Relaxed structures: TaSn3S4Se4

In TaSn3S4Se4, one Se atom in 8 (next to 3 Sn) was replaced by Br or I. All runs used one cell of 24 atoms, in which the atoms and the lattice relaxed.

Br substituting for Se (next to 3 Sn) in TaSn3S4Se4 (P2/m), 1 in 8, relaxed in r2SCAN+D3(BJ):
24
Lattice="0 7.3842 0 -6.5836 3.6921 -0.0495 0.0915 3.6921 12.0734" pbc="T T T"
Ta -3.285 5.537 -0.006
Sn -6.574 7.384 -0.02
Ta -3.285 9.232 -0.006
S -1.291 1.834 1.374
S -1.291 5.55 1.374
Se -4.346 3.692 1.523
Se -4.326 7.384 1.535
Se -2.135 3.692 4.28
Se -2.123 7.384 4.434
S -5.445 5.561 4.582
S -5.445 9.207 4.582
Sn -0.063 3.692 5.93
Sn -3.213 5.474 5.945
Sn -3.213 9.295 5.945
Sn 0.046 7.384 6.077
S -1.041 5.504 7.461
S -1.041 9.265 7.461
Se -4.37 11.076 7.624
Br -4.387 7.384 7.702
Se -2.14 7.384 10.532
Se -2.163 11.076 10.518
S -5.188 9.241 10.678
S -5.188 12.912 10.678
Sn -6.491 7.384 12.009

Br substituting for Se (next to 3 Sn) in TaSn3S4Se4 (P2/m), 1 in 8, relaxed in rVV10:
24
Lattice="0 7.5576 0 -6.747 3.7788 -0.0718 0.136 3.7788 11.8896" pbc="T T T"
Ta -3.368 1.888 -0.03
Ta -3.368 5.67 -0.03
Sn -6.743 7.558 -0.008
S -1.373 1.863 1.397
S -1.373 5.694 1.397
Se -4.422 3.779 1.529
Se -4.398 7.558 1.55
Se -2.162 3.779 4.137
Se -2.153 7.558 4.297
S -5.56 5.689 4.438
S -5.56 9.426 4.438
Sn -0.045 3.779 5.828
Sn -3.275 5.6 5.837
Sn -3.275 9.515 5.837
Sn 0.065 7.558 5.992
S -1.046 5.632 7.397
S -1.046 9.483 7.397
Br -4.486 7.558 7.632
Se -4.466 11.336 7.561
Se -2.164 7.558 10.318
Se -2.193 11.336 10.292
S -5.227 9.473 10.46
S -5.227 13.2 10.46
Sn -6.604 7.558 11.8

Br substituting for Se (next to 3 Sn) in TaSn3S4Se4 (P2/m), 1 in 8, relaxed in HSE06+D3(BJ):
24
Lattice="0 7.2714 0 -6.5225 3.6357 -0.0337 0.0652 3.6357 11.6012" pbc="T T T"
Ta -3.253 5.454 0.009
Sn -6.515 7.271 0.004
Ta -3.253 9.089 0.009
S -1.272 1.799 1.384
S -1.272 5.472 1.384
Se -4.32 3.636 1.535
Se -4.296 7.271 1.553
Se -2.127 3.636 4.055
Se -2.112 7.271 4.214
S -5.413 5.47 4.364
S -5.413 9.072 4.364
Sn -0.077 3.636 5.69
Sn -3.197 5.389 5.716
Sn -3.197 9.153 5.716
Sn -6.489 10.907 5.806
S -1.038 5.421 7.218
S -1.038 9.122 7.218
Br -4.365 7.271 7.446
Se -4.343 10.907 7.387
Se -2.133 7.271 10.071
Se -2.161 10.907 10.052
S -5.169 9.107 10.219
S -5.169 12.707 10.219
Sn -6.453 7.271 11.543

I substituting for Se (next to 3 Sn) in TaSn3S4Se4 (P2/m), 1 in 8, relaxed in r2SCAN+D3(BJ):
24
Lattice="0 7.4152 0 -6.5928 3.7076 -0.0802 0.1428 3.7076 12.2649" pbc="T T T"
Sn -6.571 3.708 -0.053
Ta -3.264 1.854 0.01
Ta -3.264 5.561 0.01
Sn -6.561 7.415 0.025
S -1.279 1.834 1.41
S -1.279 5.581 1.41
Se -4.326 3.708 1.529
Se -4.296 7.415 1.555
Se -2.132 3.708 4.313
Se -2.109 7.415 4.454
S -5.452 5.578 4.59
S -5.452 9.253 4.59
Sn -0.059 3.708 5.971
Sn -3.217 5.501 5.962
Sn -3.217 9.329 5.962
Sn 0.045 7.415 6.114
S -1.059 5.53 7.485
S -1.059 9.301 7.485
Se -4.376 11.123 7.627
I -4.394 7.415 7.949
Se -2.083 11.123 10.728
Se -2.047 7.415 10.76
S -5.117 9.293 10.9
S -5.117 12.952 10.9

I substituting for Se (next to 3 Sn) in TaSn3S4Se4 (P2/m), 1 in 8, relaxed in rVV10:
24
Lattice="0 7.5836 0 -6.7526 3.7918 -0.103 0.1907 3.7918 12.0959" pbc="T T T"
Sn -6.734 3.792 -0.083
Ta -3.346 1.9 -0.023
Ta -3.346 5.683 -0.023
Sn -6.724 7.584 0.068
S -1.362 1.859 1.435
S -1.362 5.725 1.435
Se -4.403 3.792 1.531
Se -4.353 7.584 1.575
Se -2.16 3.792 4.173
Se -2.131 7.584 4.322
S -5.563 5.703 4.452
S -5.563 9.464 4.452
Sn -0.045 3.792 5.869
Sn -3.275 5.626 5.86
Sn -3.275 9.542 5.86
Sn 0.066 7.584 6.041
S -1.064 5.648 7.429
S -1.064 9.519 7.429
Se -4.461 11.375 7.571
I -4.492 7.584 7.881
Se -2.111 11.375 10.508
Se -2.052 7.584 10.561
S -5.154 9.528 10.7
S -5.154 13.223 10.7

I substituting for Se (next to 3 Sn) in TaSn3S4Se4 (P2/m), 1 in 8, relaxed in HSE06+D3(BJ):
24
Lattice="0 7.2972 0 -6.5281 3.6486 -0.0589 0.1077 3.6486 11.7696" pbc="T T T"
Ta -3.238 1.831 0.012
Ta -3.238 5.466 0.012
Sn -6.499 7.297 0.073
S -1.267 1.793 1.413
S -1.267 5.504 1.413
Se -4.312 3.649 1.531
Se -4.255 7.297 1.572
Se -2.125 3.649 4.086
Se -2.092 7.297 4.233
S -5.416 5.486 4.375
S -5.416 9.109 4.375
Sn -0.073 3.649 5.726
Sn -3.197 5.415 5.731
Sn -3.197 9.179 5.731
Sn 0.037 7.297 5.883
S -1.053 5.437 7.245
S -1.053 9.158 7.245
Se -4.337 10.946 7.396
I -4.367 7.297 7.681
Se -2.105 10.946 10.222
Se -2.039 7.297 10.27
S -5.116 9.162 10.414
S -5.116 12.729 10.414
Sn -6.411 7.297 11.705
